Crystal record: Ca2Sc2O5 (C2/m)

Ca2Sc2O5 was built from Sr2Sc2O5 (C2/m) by replacing Sr by Ca.

r2SCAN: meta-GGA DFT (VASP), gave the structure
HSE06: hybrid DFT (VASP), at the r2SCAN geometry
PBEsol: plane-wave DFT (VASP), relaxed for itself
MACE-MPA-0: machine-learned potential, relaxed for itself

Computing times, on virtual CPUs of a shared Intel Xeon server
Method | k-points | One run
r2SCAN (VASP) | 6×6×4 | 3.7 min on 2 CPUs
PBEsol (VASP) | 6×6×4 | 3.2 min on 1 CPU
r2SCAN+rVV10 (VASP) | 6×6×4 | 7 min on 2 CPUs
TASK (VASP) | 6×6×4 | 19 min on 2 CPUs
HSE06 (VASP) | 4×4×3 | 12 min on 16 CPUs
HSE06+BSE (VASP) | 6×6×4 | 18 min on 16 CPUs
MACE-MPA-0 | n/a | under 1 s on 1 CPU
One run is the wall time to compute the 9-atom cell from scratch, at fixed geometry with those k-points, plus any analysis of its bands, orbitals and charges, which differs between methods. The time of a method with +BSE in its name includes its semilocal bands and screening, but not the run whose gap it borrows.

The cell's proportions changed by 28% as it relaxed.

Property | Method and value
Band gap (eV) | r2SCAN gives 3.87, HSE06 gives 5.09, PBEsol gives 3.31
Formation energy (eV/atom) | r2SCAN gives −3.542, PBEsol gives −3.344, MACE-MPA-0 gives −3.377
Volume per atom (Å³) | r2SCAN gives 13.00, PBEsol gives 12.75, MACE-MPA-0 gives 13.27
Bulk modulus (GPa) | MACE-MPA-0 gives 129
Harmonic-mean electron mass (m_e) | r2SCAN gives 0.868, PBEsol gives 0.849

In r2SCAN the gap is indirect; the valence edge is mainly O p; the conduction edge is mainly Sc d and Ca d. Excitons were added by the Bethe-Salpeter equation (HSE06+BSE, in VASP), on r2SCAN bands moved rigidly to the gap of HSE06. In tests, such excitons' binding energies lay 10 to 90% above those of published calculations. The ions are held still. In a polar crystal their screening weakens the real binding, at times severalfold if it is well under 1 eV. The equation's k-mesh and limited bands can put its refractive index 5% off, or 10% near the absorption edge. HSE06's gap is often 1 to 3 eV too narrow in a wide-gap crystal, and about 1 eV in a thin film, which puts the excitons too low by as much, and an index up to 15% too high. In HSE06+BSE, the lowest direct exciton's binding energy is 0.69 eV, the lowest bright exciton's energy is 4.55 eV and the mean refractive index at 589 nm is 2.02. The binding energy counts from the smallest direct gap, and that exciton is bright.

At 0 K, MACE-MPA-0 finds no imaginary vibration in a supercell of 72 atoms.

{"space_group": "C2/m (No. 12)", "abc_angstrom": [11.203, 3.944, 6.495], "angles": [90, 125.39, 90], "sites": [["O", "2a", 0, 0, 0], ["O", "4i", 0.1243, 0, 0.5029], ["O", "4i", 0.3528, 0, 0.0779], ["Sc", "4i", 0.1109, 0, 0.8098], ["Ca", "4i", 0.6254, 0, 0.2707]]}

Ca has 7 O at 2.29 to 2.54 Å; Sc has 6 O at 2.06 to 2.22 Å.